Relaxed structures: Ta3NbN4

In Ta3NbN4, every Nb atom was replaced by Zr, Ru or W. Each began in the structure of Ta3NbN4, and the atoms and the lattice relaxed within its symmetry.

Ta3NbN4 (P-6m2), relaxed in PBEsol (our DFT code):
{"group": "P-6m2", "cell": {"a": 2.927, "c": 11.473}, "sites": [["N", "2i", "2/3", "1/3", 0.125], ["N", "2i", "2/3", "1/3", 0.3742], ["Nb", "1b", 0, 0, 0.5], ["Ta", "1a", 0, 0, 0], ["Ta", "2g", 0, 0, 0.2502]]}

Ta3NbN4 (P-6m2), relaxed in rev-vdW-DF2 (VASP):
{"group": "P-6m2", "cell": {"a": 2.946, "c": 11.572}, "sites": [["N", "2i", "2/3", "1/3", 0.1248], ["N", "2i", "2/3", "1/3", 0.373], ["Nb", "1b", 0, 0, 0.5], ["Ta", "1a", 0, 0, 0], ["Ta", "2g", 0, 0, 0.2498]]}

Ta3NbN4 (P-6m2), relaxed in r2SCAN-L (VASP):
{"group": "P-6m2", "cell": {"a": 2.949, "c": 11.579}, "sites": [["N", "2i", "2/3", "1/3", 0.125], ["N", "2i", "2/3", "1/3", 0.3743], ["Nb", "1b", 0, 0, 0.5], ["Ta", "1a", 0, 0, 0], ["Ta", "2g", 0, 0, 0.2503]]}

Ta3ZrN4 (P-6m2), relaxed in r2SCAN (our DFT code):
{"group": "P-6m2", "cell": {"a": 2.974, "c": 11.595}, "sites": [["N", "2i", "2/3", "1/3", 0.1232], ["N", "2i", "2/3", "1/3", 0.3658], ["Ta", "1a", 0, 0, 0], ["Ta", "2g", 0, 0, 0.2479], ["Zr", "1b", 0, 0, 0.5]]}

Ta3ZrN4 (P-6m2), relaxed in PBEsol (our DFT code):
{"group": "P-6m2", "cell": {"a": 2.959, "c": 11.532}, "sites": [["N", "2i", "2/3", "1/3", 0.1233], ["N", "2i", "2/3", "1/3", 0.3662], ["Ta", "1a", 0, 0, 0], ["Ta", "2g", 0, 0, 0.2481], ["Zr", "1b", 0, 0, 0.5]]}

Ta3ZrN4 (P-6m2), relaxed in rev-vdW-DF2 (VASP):
{"group": "P-6m2", "cell": {"a": 2.976, "c": 11.613}, "sites": [["N", "2i", "2/3", "1/3", 0.1233], ["N", "2i", "2/3", "1/3", 0.3664], ["Ta", "1a", 0, 0, 0], ["Ta", "2g", 0, 0, 0.2481], ["Zr", "1b", 0, 0, 0.5]]}

Ta3ZrN4 (P-6m2), relaxed in r2SCAN-L (VASP):
{"group": "P-6m2", "cell": {"a": 2.984, "c": 11.641}, "sites": [["N", "2i", "2/3", "1/3", 0.1232], ["N", "2i", "2/3", "1/3", 0.3662], ["Ta", "1a", 0, 0, 0], ["Ta", "2g", 0, 0, 0.2481], ["Zr", "1b", 0, 0, 0.5]]}

Ta3RuN4 (P-6m2), unstable to distortion according to a learned potential, relaxed in PBEsol (our DFT code):
{"group": "P-6m2", "cell": {"a": 2.928, "c": 11.391}, "sites": [["N", "2i", "2/3", "1/3", 0.1243], ["N", "2i", "2/3", "1/3", 0.3624], ["Ru", "1b", 0, 0, 0.5], ["Ta", "1a", 0, 0, 0], ["Ta", "2g", 0, 0, 0.254]]}

Ta3RuN4 (P-6m2), unstable to distortion according to a learned potential, relaxed in rev-vdW-DF2 (VASP):
{"group": "P-6m2", "cell": {"a": 2.946, "c": 11.481}, "sites": [["N", "2i", "2/3", "1/3", 0.1242], ["N", "2i", "2/3", "1/3", 0.3616], ["Ru", "1b", 0, 0, 0.5], ["Ta", "1a", 0, 0, 0], ["Ta", "2g", 0, 0, 0.2538]]}

Ta3RuN4 (P-6m2), unstable to distortion according to a learned potential, relaxed in r2SCAN-L (VASP):
{"group": "P-6m2", "cell": {"a": 2.955, "c": 11.527}, "sites": [["N", "2i", "2/3", "1/3", 0.124], ["N", "2i", "2/3", "1/3", 0.3601], ["Ru", "1b", 0, 0, 0.5], ["Ta", "1a", 0, 0, 0], ["Ta", "2g", 0, 0, 0.2534]]}

Ta3WN4 (P-6m2), relaxed in rev-vdW-DF2 (VASP):
{"group": "P-6m2", "cell": {"a": 2.928, "c": 11.502}, "sites": [["N", "2i", "2/3", "1/3", 0.1261], ["N", "2i", "2/3", "1/3", 0.378], ["Ta", "1a", 0, 0, 0], ["Ta", "2g", 0, 0, 0.2517], ["W", "1b", 0, 0, 0.5]]}

Ta3WN4 (P-6m2), relaxed in r2SCAN-L (VASP):
{"group": "P-6m2", "cell": {"a": 2.936, "c": 11.53}, "sites": [["N", "2i", "2/3", "1/3", 0.1262], ["N", "2i", "2/3", "1/3", 0.378], ["Ta", "1a", 0, 0, 0], ["Ta", "2g", 0, 0, 0.2516], ["W", "1b", 0, 0, 0.5]]}

Ta3ZrN4 (P-6m2), held on the lattice of Ta3NbN4, relaxed in r2SCAN (our DFT code):
{"group": "P-6m2", "cell": {"a": 2.94, "c": 11.532}, "sites": [["N", "2i", "2/3", "1/3", 0.1233], ["N", "2i", "2/3", "1/3", 0.3662], ["Ta", "1a", 0, 0, 0], ["Ta", "2g", 0, 0, 0.248], ["Zr", "1b", 0, 0, 0.5]]}

Ta3ZrN4 (P-6m2), held on the lattice of Ta3NbN4, relaxed in PBEsol (our DFT code):
{"group": "P-6m2", "cell": {"a": 2.927, "c": 11.473}, "sites": [["N", "2i", "2/3", "1/3", 0.1234], ["N", "2i", "2/3", "1/3", 0.3666], ["Ta", "1a", 0, 0, 0], ["Ta", "2g", 0, 0, 0.2482], ["Zr", "1b", 0, 0, 0.5]]}

Ta3ZrN4 (P-6m2), held on the lattice of Ta3NbN4, relaxed in rev-vdW-DF2 (VASP):
{"group": "P-6m2", "cell": {"a": 2.946, "c": 11.572}, "sites": [["N", "2i", "2/3", "1/3", 0.1234], ["N", "2i", "2/3", "1/3", 0.3667], ["Ta", "1a", 0, 0, 0], ["Ta", "2g", 0, 0, 0.2482], ["Zr", "1b", 0, 0, 0.5]]}

Ta3ZrN4 (P-6m2), held on the lattice of Ta3NbN4, relaxed in r2SCAN-L (VASP):
{"group": "P-6m2", "cell": {"a": 2.949, "c": 11.579}, "sites": [["N", "2i", "2/3", "1/3", 0.1233], ["N", "2i", "2/3", "1/3", 0.3666], ["Ta", "1a", 0, 0, 0], ["Ta", "2g", 0, 0, 0.2482], ["Zr", "1b", 0, 0, 0.5]]}
